Relaxed structures: In3GaSb4

Biaxial strain was applied to In3GaSb4 in the (0001) plane. Positive strain is tensile. The atoms and the rest of the lattice relaxed, so that the only stress is the imposed one.

In3GaSb4 (P3m1), +1.5% biaxial strain in the (0001) plane, relaxed in PBEsol (VASP):
{"group": "P3m1", "cell": {"a": 4.595, "c": 14.82}, "sites": [["Ga", "1b", "1/3", "2/3", 0.9991], ["In", "1b", "1/3", "2/3", 0.4997], ["In", "1c", "2/3", "1/3", 0.2442], ["In", "1c", "2/3", "1/3", 0.7553], ["Sb", "1b", "1/3", "2/3", 0.1795], ["Sb", "1b", "1/3", "2/3", 0.6904], ["Sb", "1c", "2/3", "1/3", 0.4351], ["Sb", "1c", "2/3", "1/3", 0.9468]]}

In3GaSb4 (P3m1), +3% biaxial strain in the (0001) plane, relaxed in PBEsol (VASP):
{"group": "P3m1", "cell": {"a": 4.663, "c": 14.715}, "sites": [["Ga", "1b", "1/3", "2/3", 0.9987], ["In", "1b", "1/3", "2/3", 0.4987], ["In", "1c", "2/3", "1/3", 0.2433], ["In", "1c", "2/3", "1/3", 0.754], ["Sb", "1b", "1/3", "2/3", 0.1807], ["Sb", "1b", "1/3", "2/3", 0.6912], ["Sb", "1c", "2/3", "1/3", 0.436], ["Sb", "1c", "2/3", "1/3", 0.9473]]}

In3GaSb4 (P3m1), +4.5% biaxial strain in the (0001) plane, relaxed in PBEsol (VASP):
{"group": "P3m1", "cell": {"a": 4.73, "c": 14.614}, "sites": [["Ga", "1b", "1/3", "2/3", 0.9982], ["In", "1b", "1/3", "2/3", 0.4977], ["In", "1c", "2/3", "1/3", 0.2425], ["In", "1c", "2/3", "1/3", 0.7529], ["Sb", "1b", "1/3", "2/3", 0.1818], ["Sb", "1b", "1/3", "2/3", 0.692], ["Sb", "1c", "2/3", "1/3", 0.437], ["Sb", "1c", "2/3", "1/3", 0.9478]]}

In3GaSb4 (P3m1), +4.5% biaxial strain in the (0001) plane, other dimensions held, relaxed in PBEsol (VASP):
{"group": "P3m1", "cell": {"a": 4.73, "c": 14.93}, "sites": [["Ga", "1b", "1/3", "2/3", 0.9992], ["In", "1b", "1/3", "2/3", 0.4987], ["In", "1c", "2/3", "1/3", 0.2434], ["In", "1c", "2/3", "1/3", 0.7539], ["Sb", "1b", "1/3", "2/3", 0.1809], ["Sb", "1b", "1/3", "2/3", 0.6911], ["Sb", "1c", "2/3", "1/3", 0.436], ["Sb", "1c", "2/3", "1/3", 0.9469]]}
